Orthorhombic InBN2 from first principles

InBN2 was modelled from AlBN2 (Pmmn; itself made from BN by substitution) by replacing Al by In.

VASP relaxed the cell in rev-vdW-DF2, with PBE PAW potentials (B, N, In_d), a 520 eV cutoff, Gaussian smearing of 0.1 eV. That geometry also served for r2SCAN+rVV10 (VASP).

Computing times, on virtual CPUs of a shared server
Method | k-points | One run
rev-vdW-DF2 (VASP) | 14×7×8 | 3.9 min on 1 CPU
r2SCAN+rVV10 (VASP) | 14×7×8 | 8.4 min on 2 CPUs
One run is the wall time to compute the 8-atom cell from scratch, at fixed geometry with those k-points, plus any analysis of its bands, orbitals and charges, which differs between methods.

A machine-learned potential finds that this structure, once disturbed, distorts and gains at least 181 meV per atom.

Orthorhombic, Pmmn (No. 59, origin choice 1), with a = 2.860 Å, b = 5.655 Å, c = 5.612 Å
B 2a (0, 0, 0.624)
N 2b (0, 1/2, 0.492), 2a (0, 0, 0.878)
In 2b (1/2, 0, 0.141)

In has 3 N at 2.05 to 2.06 Å; B has 3 N at 1.43 to 1.57 Å.

Property | rev-vdW-DF2 | r2SCAN+rVV10
Band gap (eV) | 0.56 | 0.85
Formation energy (eV/atom) | −0.083 | n/a
Volume per atom (Å³) | 11.35 | n/a
Harmonic-mean electron mass (m_e) | 0.234 | n/a
Harmonic-mean hole mass (m_e) | 0.30 | n/a

In rev-vdW-DF2 the gap is direct; the valence edge is mainly N p; the conduction edge is mainly N s, N p and In s.